Relaxed structures: Y3Rh2NiIn3

In Y3Rh2NiIn3, one Y atom in 9 was replaced by Sc or Lu. All runs used one cell of 27 atoms, in which the atoms and the lattice relaxed.

Y3Rh2NiIn3 (P31m), relaxed in r2SCAN:
{"group": "P31m", "cell": {"a": 7.499, "c": 3.81}, "sites": [["In", "3c", 0, 0.7522, 0.4998], ["Ni", "1a", 0, 0, 0.9998], ["Rh", "2b", "1/3", "2/3", 0.5009], ["Y", "3c", 0, 0.411, 0.9997]]}

Y3Rh2NiIn3 (P31m), relaxed in PBEsol:
{"group": "P31m", "cell": {"a": 7.439, "c": 3.768}, "sites": [["In", "3c", 0, 0.7507, 0.4998], ["Ni", "1a", 0, 0, 0.9998], ["Rh", "2b", "1/3", "2/3", 0.5009], ["Y", "3c", 0, 0.4103, 0.9997]]}

Y3Rh2NiIn3 (P31m), relaxed in r2SCAN+rVV10:
{"group": "P31m", "cell": {"a": 7.472, "c": 3.79}, "sites": [["In", "3c", 0, 0.2478, 0.5002], ["Ni", "1a", 0, 0, 0.0003], ["Rh", "2b", "1/3", "2/3", 0.4991], ["Y", "3c", 0, 0.5891, 0.0003]]}

Sc substituting for Y in Y3Rh2NiIn3 (P31m), 1 in 9, relaxed in r2SCAN:
27
Lattice="7.4815 -0.0212 3.7693 -3.76 6.5125 3.7711 -3.7223 -6.4897 3.7693" pbc="T T T"
In -0.942 1.632 1.797
In -0.916 -1.614 1.885
In 1.855 -0.014 1.885
Y -2.206 3.821 3.732
Ni -3.734 6.468 3.749
Y -2.152 -3.832 3.774
Y 1.545 -2.676 3.808
Y 4.395 -0.052 3.774
Y -3.052 0.014 3.76
Ni -0.011 0.019 3.763
Y 1.513 2.65 3.76
Rh -3.772 -2.167 5.561
Rh -3.738 2.181 5.646
Rh 3.763 2.183 5.561
Rh -0.02 4.328 5.646
In 2.812 -4.87 5.731
Rh 0.044 -4.294 5.748
Rh 3.697 -2.185 5.748
In -0.914 -1.604 5.692
In 1.847 -0.01 5.692
In -0.933 1.617 5.668
Sc 1.527 -2.645 7.543
Y -3.088 0.014 7.549
Y 1.532 2.681 7.549
Ni -0.018 0.032 7.573
In -0.913 -1.631 9.39
In 1.869 -0.025 9.39

Sc substituting for Y in Y3Rh2NiIn3 (P31m), 1 in 9, relaxed in PBEsol:
27
Lattice="7.4203 -0.0178 3.7327 -3.7263 6.4542 3.7342 -3.6948 -6.4351 3.7327" pbc="T T T"
In -0.94 1.627 1.781
In -0.913 -1.61 1.87
In 1.851 -0.015 1.87
Y -2.138 -3.809 3.739
Y 4.367 -0.053 3.739
Y -3.02 0.019 3.722
Ni -0.013 0.022 3.726
Y 1.493 2.625 3.722
Y -2.189 3.792 3.696
Ni -3.701 6.41 3.716
Y 1.53 -2.651 3.772
Rh -3.735 -2.146 5.505
Rh 3.726 2.161 5.505
In -0.912 -1.599 5.633
In 1.841 -0.01 5.633
In -0.932 1.614 5.612
Rh -3.709 2.16 5.59
Rh -0.016 4.292 5.59
In 2.783 -4.82 5.675
Rh 0.035 -4.264 5.694
Rh 3.676 -2.162 5.694
Sc 1.512 -2.619 7.469
Y -3.056 0.015 7.474
Ni -0.019 0.033 7.496
Y 1.515 2.654 7.474
In -0.91 -1.625 9.298
In 1.862 -0.024 9.298

Sc substituting for Y in Y3Rh2NiIn3 (P31m), 1 in 9, relaxed in r2SCAN+rVV10:
27
Lattice="7.4554 -0.0211 3.7483 -3.7469 6.4899 3.7503 -3.7094 -6.4671 3.7483" pbc="T T T"
In -0.94 1.628 1.785
In -0.912 -1.609 1.874
In 1.85 -0.015 1.874
Y -3.039 0.016 3.738
Ni -0.012 0.021 3.739
Y 1.506 2.64 3.738
Y -2.198 3.807 3.711
Ni -3.721 6.445 3.728
Y -2.143 -3.82 3.754
Y 1.54 -2.667 3.787
Y 4.38 -0.054 3.754
Rh -3.757 -2.159 5.53
Rh 3.748 2.174 5.53
In -0.93 1.611 5.637
Rh -3.724 2.174 5.614
Rh -0.021 4.312 5.614
In 2.802 -4.853 5.701
Rh 0.043 -4.28 5.717
Rh 3.685 -2.177 5.717
In -0.911 -1.597 5.66
In 1.839 -0.01 5.66
Sc 1.52 -2.632 7.502
Y -3.075 0.014 7.507
Ni -0.019 0.033 7.534
Y 1.526 2.67 7.507
In -0.91 -1.626 9.339
In 1.864 -0.025 9.339

Lu substituting for Y in Y3Rh2NiIn3 (P31m), 1 in 9, relaxed in r2SCAN:
27
Lattice="7.4912 -0.0127 3.7913 -3.757 6.5074 3.7921 -3.7346 -6.4939 3.7913" pbc="T T T"
In -0.927 -1.614 1.896
In 1.862 -0.004 1.896
In -0.935 1.62 1.856
Y -2.185 -3.828 3.793
Y 1.544 -2.674 3.808
Y -3.075 0.006 3.786
Ni -0.004 0.008 3.783
Y 4.408 -0.021 3.793
Y 1.532 2.666 3.786
Y -2.207 3.823 3.778
Ni -3.743 6.483 3.786
Rh -3.765 -2.167 5.642
Rh 3.759 2.177 5.642
In 2.821 -4.887 5.72
Rh 0.027 -4.309 5.725
Rh 3.718 -2.178 5.725
In -0.93 -1.604 5.696
In 1.855 0.003 5.696
In -0.928 1.607 5.697
Rh -3.74 2.176 5.684
Rh -0.015 4.327 5.684
Lu 1.528 -2.647 7.583
Y -3.083 0.005 7.591
Ni 0.002 -0.004 7.601
Y 1.538 2.672 7.591
In -0.927 -1.62 9.473
In 1.866 -0.007 9.473

Lu substituting for Y in Y3Rh2NiIn3 (P31m), 1 in 9, relaxed in PBEsol:
27
Lattice="7.4299 -0.0103 3.7527 -3.7241 6.4504 3.7534 -3.7061 -6.4396 3.7527" pbc="T T T"
In -0.931 1.613 1.842
In -0.924 -1.61 1.879
In 1.856 -0.004 1.879
Y -3.045 0.008 3.748
Ni -0.005 0.008 3.748
Y 1.515 2.641 3.748
Y -2.192 3.796 3.74
Ni -3.711 6.428 3.75
Y -2.173 -3.803 3.755
Y 1.528 -2.647 3.77
Y 4.38 -0.02 3.755
Rh -3.73 -2.148 5.587
In -0.929 -1.602 5.635
In 1.851 0.003 5.635
In -0.927 1.605 5.638
Rh -3.711 2.156 5.627
Rh 3.725 2.157 5.587
Rh -0.012 4.292 5.627
In 2.793 -4.838 5.658
Rh 0.021 -4.278 5.665
Rh 3.694 -2.158 5.665
Lu 1.514 -2.623 7.505
Y -3.053 0.004 7.512
Ni 0.002 -0.003 7.517
Y 1.523 2.646 7.512
In -0.924 -1.613 9.376
In 1.859 -0.006 9.376

Lu substituting for Y in Y3Rh2NiIn3 (P31m), 1 in 9, relaxed in r2SCAN+rVV10:
27
Lattice="7.4645 -0.0135 3.769 -3.7444 6.4856 3.7699 -3.7205 -6.4713 3.769" pbc="T T T"
In -0.932 1.614 1.843
In -0.923 -1.608 1.884
In 1.855 -0.005 1.884
Y -2.177 -3.815 3.771
Y 1.538 -2.664 3.786
Y -3.062 0.007 3.763
Ni -0.005 0.009 3.762
Y 4.392 -0.023 3.771
Y 1.525 2.655 3.763
Y -2.2 3.811 3.755
Ni -3.73 6.461 3.762
Rh -3.75 -2.16 5.609
Rh 3.745 2.168 5.609
In 2.811 -4.869 5.688
Rh 0.028 -4.295 5.692
Rh 3.706 -2.171 5.692
In -0.926 -1.599 5.663
In 1.848 0.003 5.663
In -0.925 1.603 5.663
Rh -3.726 2.17 5.651
Rh -0.016 4.312 5.651
Lu 1.522 -2.637 7.539
Y -3.072 0.005 7.546
Y 1.531 2.663 7.546
Ni 0.001 -0.002 7.558
In -0.924 -1.615 9.417
In 1.861 -0.007 9.417
